Relaxed structures: KRbWCl6

In KRbWCl6, one W atom in 4 was replaced by V, Mo or Bi. All runs used one cell of 36 atoms, in which the atoms and the lattice relaxed.

KRbWCl6 (F-43m), relaxed in PBEsol (VASP):
{"group": "F-43m", "cell": {"a": 9.763}, "sites": [["Cl", "24f", 0, 0, 0.2416], ["K", "4d", 0.25, 0.25, 0.75], ["Rb", "4c", 0.25, 0.25, 0.25], ["W", "4a", 0, 0, 0]]}

V substituting for W in KRbWCl6 (F-43m), 1 in 4, spin-polarized, relaxed in PBEsol (VASP):
{"group": "P-43m", "cell": {"a": 9.796}, "sites": [["Cl", "6f", 0, 0, 0.2406], ["Cl", "6g", 0.2395, 0.5, 0.5], ["Cl", "12h", 0, 0.2602, 0.5], ["K", "4e", 0.2337, 0.2337, 0.7663], ["Rb", "4e", 0.2426, 0.2426, 0.2426], ["V", "1a", 0, 0, 0], ["W", "3c", 0, 0.5, 0.5]]}

Mo substituting for W in KRbWCl6 (F-43m), 1 in 4, relaxed in PBEsol (VASP):
{"group": "P-43m", "cell": {"a": 9.766}, "sites": [["Cl", "6f", 0, 0, 0.2432], ["Cl", "6g", 0.241, 0.5, 0.5], ["Cl", "12h", 0, 0.2589, 0.5], ["K", "4e", 0.2431, 0.2431, 0.7569], ["Mo", "1a", 0, 0, 0], ["Rb", "4e", 0.2473, 0.2473, 0.2473], ["W", "3c", 0, 0.5, 0.5]]}

Bi substituting for W in KRbWCl6 (F-43m), 1 in 4, relaxed in PBEsol (VASP):
36
Lattice="-0.0081 -9.9359 -0.0045 -9.9968 -0.0081 0.0104 0.0104 -0.0045 -9.9582" pbc="T T T"
Cl -7.32 -9.816 -9.892
Cl -4.856 -7.328 -9.873
W -4.985 -4.988 -9.943
Cl -2.643 -4.843 -9.881
Cl -0.106 -7.281 -9.784
K -7.617 -7.546 -7.596
Cl -5.031 -4.908 -7.589
Rb -2.466 -7.542 -7.472
Rb -7.523 -2.434 -7.548
K -2.439 -2.403 -7.547
Cl -9.964 -4.762 -7.317
Cl -0.079 -0.224 -7.288
Cl -4.933 -0.073 -7.318
Cl -9.947 -7.306 -5.204
Cl -2.362 -4.979 -5.055
W -5.013 -9.931 -4.98
Cl -5.039 -7.58 -5.048
W -0.005 -4.964 -4.993
Cl -7.354 -0.008 -5.04
Cl -2.67 -9.915 -4.907
Cl -7.646 -4.939 -4.917
Cl -5 -2.353 -4.907
Cl -0.015 -2.632 -4.775
Cl -9.985 -9.753 -2.672
Cl -0.092 -5.198 -2.663
Cl -5.075 -9.873 -2.633
Rb -7.542 -7.484 -2.463
K -7.573 -2.259 -2.454
Rb -2.466 -2.474 -2.436
K -2.427 -7.592 -2.286
Cl -4.928 -5.071 -2.34
Cl -9.826 -2.688 -0.232
Cl -5.14 -2.644 -0.086
Cl -7.336 -5.119 -0.019
Cl -2.684 -0.137 -0.037
Bi -0.004 -0.018 -0.003
